Relaxed structures: Sc2AsPO8

Biaxial strain was applied to Sc2AsPO8 in the (001) plane. Positive strain is tensile. The atoms and the rest of the lattice relaxed, so that the only stress is the imposed one.

Sc2AsPO8 (I-4m2), -1.5% biaxial strain in the (001) plane, relaxed in r2SCAN (VASP):
{"group": "I-4m2", "cell": {"a": 6.579, "c": 6.027}, "sites": [["As", "2c", 0, 0.5, 0.25], ["O", "8i", 0, 0.1802, 0.6626], ["O", "8i", 0, 0.3103, 0.0631], ["P", "2b", 0, 0, 0.5], ["Sc", "2a", 0, 0, 0], ["Sc", "2d", 0, 0.5, 0.75]]}

Sc2AsPO8 (I-4m2), -1.5% biaxial strain in the (001) plane, relaxed in PBEsol (Quantum ESPRESSO):
{"group": "I-4m2", "cell": {"a": 6.579, "c": 6.013}, "sites": [["As", "2c", 0, 0.5, 0.25], ["O", "8i", 0, 0.1808, 0.6651], ["O", "8i", 0, 0.3094, 0.0586], ["P", "2b", 0, 0, 0.5], ["Sc", "2a", 0, 0, 0], ["Sc", "2d", 0, 0.5, 0.75]]}

Sc2AsPO8 (I-4m2), -0.75% biaxial strain in the (001) plane, relaxed in r2SCAN (VASP):
{"group": "I-4m2", "cell": {"a": 6.629, "c": 5.997}, "sites": [["As", "2c", 0, 0.5, 0.25], ["O", "8i", 0, 0.1792, 0.6632], ["O", "8i", 0, 0.311, 0.0625], ["P", "2b", 0, 0, 0.5], ["Sc", "2a", 0, 0, 0], ["Sc", "2d", 0, 0.5, 0.75]]}

Sc2AsPO8 (I-4m2), -0.75% biaxial strain in the (001) plane, relaxed in PBEsol (Quantum ESPRESSO):
{"group": "I-4m2", "cell": {"a": 6.629, "c": 5.982}, "sites": [["As", "2c", 0, 0.5, 0.25], ["O", "8i", 0, 0.1799, 0.6658], ["O", "8i", 0, 0.31, 0.058], ["P", "2b", 0, 0, 0.5], ["Sc", "2a", 0, 0, 0], ["Sc", "2d", 0, 0.5, 0.75]]}

Sc2AsPO8 (I-4m2), +0.75% biaxial strain in the (001) plane, relaxed in r2SCAN (VASP):
{"group": "I-4m2", "cell": {"a": 6.729, "c": 5.942}, "sites": [["As", "2c", 0, 0.5, 0.25], ["O", "8i", 0, 0.1772, 0.6644], ["O", "8i", 0, 0.3124, 0.0613], ["P", "2b", 0, 0, 0.5], ["Sc", "2a", 0, 0, 0], ["Sc", "2d", 0, 0.5, 0.75]]}

Sc2AsPO8 (I-4m2), +0.75% biaxial strain in the (001) plane, relaxed in PBEsol (Quantum ESPRESSO):
{"group": "I-4m2", "cell": {"a": 6.729, "c": 5.927}, "sites": [["As", "2c", 0, 0.5, 0.25], ["O", "8i", 0, 0.1778, 0.667], ["O", "8i", 0, 0.3115, 0.0567], ["P", "2b", 0, 0, 0.5], ["Sc", "2a", 0, 0, 0], ["Sc", "2d", 0, 0.5, 0.75]]}

Sc2AsPO8 (I-4m2), +1.5% biaxial strain in the (001) plane, relaxed in r2SCAN (VASP):
{"group": "I-4m2", "cell": {"a": 6.779, "c": 5.918}, "sites": [["As", "2c", 0, 0.5, 0.25], ["O", "8i", 0, 0.1761, 0.665], ["O", "8i", 0, 0.3132, 0.0607], ["P", "2b", 0, 0, 0.5], ["Sc", "2a", 0, 0, 0], ["Sc", "2d", 0, 0.5, 0.75]]}

Sc2AsPO8 (I-4m2), +1.5% biaxial strain in the (001) plane, relaxed in PBEsol (Quantum ESPRESSO):
{"group": "I-4m2", "cell": {"a": 6.779, "c": 5.903}, "sites": [["As", "2c", 0, 0.5, 0.25], ["O", "8i", 0, 0.1767, 0.6677], ["O", "8i", 0, 0.3123, 0.0561], ["P", "2b", 0, 0, 0.5], ["Sc", "2a", 0, 0, 0], ["Sc", "2d", 0, 0.5, 0.75]]}

Sc2AsPO8 (I-4m2), +1.5% biaxial strain in the (001) plane, other dimensions held, relaxed in r2SCAN (VASP):
{"group": "I-4m2", "cell": {"a": 6.779, "c": 5.969}, "sites": [["As", "2c", 0, 0.5, 0.25], ["O", "8i", 0, 0.1761, 0.6645], ["O", "8i", 0, 0.3135, 0.0612], ["P", "2b", 0, 0, 0.5], ["Sc", "2a", 0, 0, 0], ["Sc", "2d", 0, 0.5, 0.75]]}

Sc2AsPO8 (I-4m2), +1.5% biaxial strain in the (001) plane, other dimensions held, relaxed in PBEsol (Quantum ESPRESSO):
{"group": "I-4m2", "cell": {"a": 6.779, "c": 5.954}, "sites": [["As", "2c", 0, 0.5, 0.25], ["O", "8i", 0, 0.1766, 0.6671], ["O", "8i", 0, 0.3125, 0.0566], ["P", "2b", 0, 0, 0.5], ["Sc", "2a", 0, 0, 0], ["Sc", "2d", 0, 0.5, 0.75]]}
